Tetragonal Ba2IrZnN from first principles

The starting structure is a calculated one from the Alexandria database (agm001620373).

Our DFT code relaxed the cell in PBEsol, with our DFT code's soft PAW datasets, plane waves to 420 eV, Gaussian smearing of 0.1 eV. That geometry also served for the hybrid HSE06 (VASP). A copy was also relaxed with the machine-learned potential SevenNet-l3i5 and r2SCAN (GPAW).

Computing times, on virtual CPUs of a shared AMD EPYC server
Method | k-points | One run
PBEsol (our DFT code) | 6×6×10 | 28 s on 1 CPU
r2SCAN (GPAW) | 6×6×10 | not given
HSE06 (VASP) | 6×6×8 | not given
HISS (our DFT code) | 5×5×8 | 50 s on 2 CPUs
SevenNet-l3i5 | n/a | under 1 s on 1 CPU
One run is the wall time to compute the 5-atom cell from scratch, at fixed geometry with those k-points, plus any analysis of its bands, orbitals and charges, which differs between methods. HSE06 (VASP) takes its exact exchange from every second k-point along each axis.

HSE06 tends to make a metal's bands too wide and its moments too large, so a GGA is often nearer to measurement. The density of states is a broadened average over interpolated bands, and can be 20% or more from the value at the Fermi level itself.

Formation energy (eV/atom): PBEsol gives −0.436, SevenNet-l3i5 gives −0.313, r2SCAN gives −0.476
Volume per atom (Å³): PBEsol gives 24.39, SevenNet-l3i5 gives 25.29, r2SCAN gives 25.65
Bulk modulus (GPa): PBEsol gives 66, SevenNet-l3i5 gives 60
Density of states at E_F (states/eV per atom): PBEsol gives 0.46, HSE06 gives 0.30, r2SCAN gives 0.44
Shear modulus (GPa): PBEsol gives 31, SevenNet-l3i5 gives 29
Debye temperature from elasticity (K): PBEsol gives 234, SevenNet-l3i5 gives 228

It has no band gap in PBEsol. It has none in HSE06 or HISS either.

At 0 K, PBEsol finds no imaginary vibration at the zone centre, though SevenNet-l3i5 finds it unstable, with imaginary vibration in a supercell of 80 atoms (down to 48i cm⁻¹).

The crystal is tetragonal (P4/mmm). Its primitive cell in JSON:
{"lattice_angstrom": [[5.6994, 0.0, 0.0], [0.0, 5.6994, 0.0], [0.0, 0.0, 3.7535]], "species": ["N", "Zn", "Ba", "Ba", "Ir"], "fractional": [[0.0, 0.0, 0.5], [0.5, 0.5, 0.0], [0.0, 0.5, 0.5], [0.5, 0.0, 0.5], [0.0, 0.0, 0.0]]}